Tetragonal Cs2Fe4Zn2O7 from first principles

The starting structure is that of K2Zn6O7 (P42nm), with the Zn on one of its sites replaced by Fe, and K replaced by Cs.

VASP relaxed the atoms and the lattice in PBE+U, with PBE PAW potentials (O, Fe_pv, Zn, Cs_sv), a 520 eV cutoff, Gaussian smearing of 0.05 eV, U = 5.3 eV on Fe d and 2×2×6 k-points along the computed cell's own vectors. r2SCAN was run once at that geometry, with no U, from the same starting spins. The spins are collinear and spin–orbit coupling is left out, so no moment has an orbital part. An atom's moment is the part within a sphere round it, so the atoms' moments needn't add up to the cell's. In a test, such moments on V to Ni lay typically 0.2 to 0.4 μB from measured ordered moments. In a test, a search of spin orders like the one below ended with antiparallel spins for three in four known antiferromagnets, and with parallel ones for seven in eight ferromagnets.

Computing times, on virtual CPUs of a shared server
Method | k-points | Work | Runs | Total CPU time
PBE+U (VASP) | 2×2×6 | 1 cell of 30 atoms, relaxed | 12 | 20 h
r2SCAN (VASP) | 2×2×6 | 1 cell of 30 atoms, fixed geometry | 1 | 2.4 h
A total includes any relaxation, mostly from another method's geometry, and further runs for band edges, spin states, other properties or references, whose cells and meshes can differ.

A machine-learned potential finds that the relaxed structure, once disturbed, distorts and gains about 16 meV per atom or more. The PBE+U formation energy is against the pure elements, each relaxed by the same method but with no U on Fe. It includes the fitted corrections of Wang et al. (2021) that the Materials Project uses: −0.687 eV for each O and −2.256 eV for each Fe. In a test on known compounds, such values lay typically 0.05 eV per atom from measured enthalpies, and over 0.18 in one case of ten. It doesn't show whether the crystal is stable against other compounds.

The crystal is tetragonal (P42/mnm). Its 30-atom cell in POSCAR format:
Cs2Fe4Zn2O7
1.0
11.0725 0 0
0 11.0725 0
0 0 3.6698
O Fe Zn Cs
14 8 4 4
Direct
0.0188 0.3265 0.5009
0.1735 0.5188 0.0009
0.3265 0.0188 0.5009
0.8265 0.4812 0.0009
0.6804 0.3196 0.5009
0.5 0.5 0.0009
0.1804 0.1804 0.0009
0.3196 0.6804 0.5009
0.8196 0.8196 0.0009
0.9812 0.6735 0.5009
0.4812 0.8265 0.0009
0 0 0.5009
0.6735 0.9812 0.5009
0.5188 0.1735 0.0009
0.5902 0.1471 0.5009
0.0902 0.3529 0.0009
0.1471 0.5902 0.5009
0.9098 0.6471 0.0009
0.3529 0.0902 0.0009
0.4098 0.8529 0.5009
0.6471 0.9098 0.0009
0.8529 0.4098 0.5009
0.8767 0.8767 0.5009
0.6233 0.3767 0.0009
0.1233 0.1233 0.5009
0.3767 0.6233 0.0009
0.3564 0.3564 0.5009
0.8564 0.1436 0.0009
0.6436 0.6436 0.5009
0.1436 0.8564 0.0009

Spin moments in μB, in the same order of atoms:
PBE+U: 0.03 −0.03 −0.03 −0.03 0.00 0.00 0.00 0.00 0.00 0.03 0.03 0.00 −0.03 0.03 3.70 3.70 −3.70 3.70 −3.70 3.70 −3.70 −3.70 0.00 0.00 0.00 0.00 0.00 0.00 0.00 0.00
r2SCAN: 0.06 −0.06 −0.06 −0.06 0.00 0.00 0.00 0.00 0.00 0.06 0.06 0.00 −0.06 0.06 3.54 3.54 −3.54 3.54 −3.54 3.54 −3.54 −3.54 0.00 0.00 0.00 0.00 0.00 0.00 0.00 0.00

Property | Method and value
Net spin moment of the 30-atom cell | PBE+U gives 0.00 μB, r2SCAN gives 0.00 μB
Formation energy | PBE+U gives −1.500 eV/atom
Volume | PBE+U gives 15.00 Å³ per atom

In PBE+U the state given has antiparallel spins that cancel, and a gap at the computed k-points. Its spins started with sizes of 5 μB on Fe. The crystal was first relaxed from a start with parallel spins, and two other patterns of signs were then tried at that geometry. The lower lay 32 meV per atom of Fe below the first state, so it was relaxed in its turn and is the one given. The first had parallel spins, with a net moment of 32.00 μB for this cell. An order that wasn't tried may lie lower. The relaxation kept the symmetry of the atoms and their starting spins. Any distortions of under 0.02 Å were then averaged out. The crystal started in the space group P42nm and ended in P42/mnm. That change may belong to this one state at 0 K, and need not be seen in a sample.